Relaxed structures: SrSbAsO6

In SrSbAsO6, every Sr atom was replaced by Ca or Ba. Each began in the structure of SrSbAsO6, and the atoms and the lattice relaxed within its symmetry.

SrSbAsO6 (P-31m), relaxed in OFR2 (VASP):
{"group": "P-31m", "cell": {"a": 5.1, "c": 10.847}, "sites": [["As", "2c", "1/3", "2/3", 0], ["O", "6k", 0, 0.3677, 0.3946], ["O", "6k", 0, 0.3907, 0.9032], ["Sb", "2d", "1/3", "2/3", 0.5], ["Sr", "2e", 0, 0, 0.2421]]}

CaSbAsO6 (P-31m), relaxed in PBEsol (Quantum ESPRESSO):
{"group": "P-31m", "cell": {"a": 5.079, "c": 10.148}, "sites": [["As", "2c", "1/3", "2/3", 0], ["Ca", "2e", 0, 0, 0.2422], ["O", "6k", 0, 0.3601, 0.3885], ["O", "6k", 0, 0.382, 0.8976], ["Sb", "2d", "1/3", "2/3", 0.5]]}

CaSbAsO6 (P-31m), relaxed in OFR2 (VASP):
{"group": "P-31m", "cell": {"a": 5.067, "c": 10.123}, "sites": [["As", "2c", "1/3", "2/3", 0], ["Ca", "2e", 0, 0, 0.2417], ["O", "6k", 0, 0.3601, 0.3881], ["O", "6k", 0, 0.3828, 0.8976], ["Sb", "2d", "1/3", "2/3", 0.5]]}

BaSbAsO6 (P-31m), relaxed in PBEsol (Quantum ESPRESSO):
{"group": "P-31m", "cell": {"a": 5.146, "c": 11.65}, "sites": [["As", "2c", "1/3", "2/3", 0], ["Ba", "2e", 0, 0, 0.243], ["O", "6k", 0, 0.3742, 0.4013], ["O", "6k", 0, 0.3967, 0.9086], ["Sb", "2d", "1/3", "2/3", 0.5]]}

BaSbAsO6 (P-31m), relaxed in OFR2 (VASP):
{"group": "P-31m", "cell": {"a": 5.128, "c": 11.59}, "sites": [["As", "2c", "1/3", "2/3", 0], ["Ba", "2e", 0, 0, 0.2426], ["O", "6k", 0, 0.3733, 0.4007], ["O", "6k", 0, 0.3971, 0.9084], ["Sb", "2d", "1/3", "2/3", 0.5]]}

CaSbAsO6 (P-31m), held on the lattice of SrSbAsO6, relaxed in r2SCAN (VASP):
{"group": "P-31m", "cell": {"a": 5.081, "c": 10.917}, "sites": [["As", "2c", "1/3", "2/3", 0], ["Ca", "2e", 0, 0, 0.2438], ["O", "6k", 0, 0.3616, 0.3963], ["O", "6k", 0, 0.3837, 0.9052], ["Sb", "2d", "1/3", "2/3", 0.5]]}

CaSbAsO6 (P-31m), held on the lattice of SrSbAsO6, relaxed in PBEsol (Quantum ESPRESSO):
{"group": "P-31m", "cell": {"a": 5.112, "c": 10.844}, "sites": [["As", "2c", "1/3", "2/3", 0], ["Ca", "2e", 0, 0, 0.2441], ["O", "6k", 0, 0.3608, 0.3945], ["O", "6k", 0, 0.3823, 0.9031], ["Sb", "2d", "1/3", "2/3", 0.5]]}

CaSbAsO6 (P-31m), held on the lattice of SrSbAsO6, relaxed in OFR2 (VASP):
{"group": "P-31m", "cell": {"a": 5.101, "c": 10.843}, "sites": [["As", "2c", "1/3", "2/3", 0], ["Ca", "2e", 0, 0, 0.2437], ["O", "6k", 0, 0.3606, 0.3944], ["O", "6k", 0, 0.3826, 0.9033], ["Sb", "2d", "1/3", "2/3", 0.5]]}
